Monoclinic Mg2Cd2TeSe3 from first principles

Mg2Cd2TeSe3 was modelled from MgCdTe2 (R3m; itself made from CdTe by substitution) by relaxing it anew from a structure of space group I-42d, then replacing 75% of the Te by Se in an ordered pattern.

The geometry is from PBEsol (VASP, 450 eV cutoff) under symmetry constraints. Single-point runs followed with the hybrid HSE06 (VASP). Values from the machine-learned potential PET-OMat-S follow a separate relaxation.

Computing times, on virtual CPUs of a shared server
Method | k-points | Work | Runs | Total CPU time
PBEsol (VASP) | 6×6×6 | 5 cells of 8 atoms, relaxed | 42 | 3.7 h
revTPSS (VASP) | 6×6×6 | 5 cells of 8 atoms, fixed geometry | 5 | 2.2 h
HSE06 (VASP) | 3×3×3 | 5 cells of 8 atoms, fixed geometry | 5 | 3.7 h
PET-OMat-S | n/a | 5 cells of 8 atoms, relaxed, some with phonons and elastic constants | 193 | 1.4 min
This crystal was computed as one of a series. A total includes any relaxation, mostly from another method's geometry, and further runs for band edges, spin states, other properties or references, whose cells and meshes can differ.

Spin-orbit coupling is left out of the properties listed below, though the crystal holds Te.

data_Mg2Cd2TeSe3
_symmetry_space_group_name_H-M 'C2'
_symmetry_Int_Tables_number 5
_cell_length_a 13.691
_cell_length_b 6.12
_cell_length_c 6.117
_cell_angle_alpha 90
_cell_angle_beta 116.45
_cell_angle_gamma 90
loop_
_atom_site_label
_atom_site_fract_x
_atom_site_fract_y
_atom_site_fract_z
Mg1 0.3678 0.3619 0.102
Cd1 0.1276 0.3863 0.3696
Te1 0 0.1138 0.5
Se1 0 0.6358 0
Se2 0.2499 0.1269 0.2429

At 0 K, PET-OMat-S finds no imaginary vibration in a supercell of 64 atoms. Its PBEsol energy of mixing from MgCdTe2 and MgCdSe2 in the I-42d structure is +8 meV/atom.

Band gap (eV): PBEsol gives 1.36, HSE06 gives 2.39
Formation energy (eV/atom): PBEsol gives −0.806, PET-OMat-S gives −0.863
Volume per atom (Å³): PBEsol gives 28.68, PET-OMat-S gives 29.98
Bulk modulus (GPa): PET-OMat-S gives 42

In PBEsol the gap is direct in this ordered cell; the valence edge is mainly Se p and Te p; the conduction edge is mainly Se s and Cd s. Local-orbital PBE+D3 in the program CP2K has no result, as its relaxation didn't settle in 14 steps.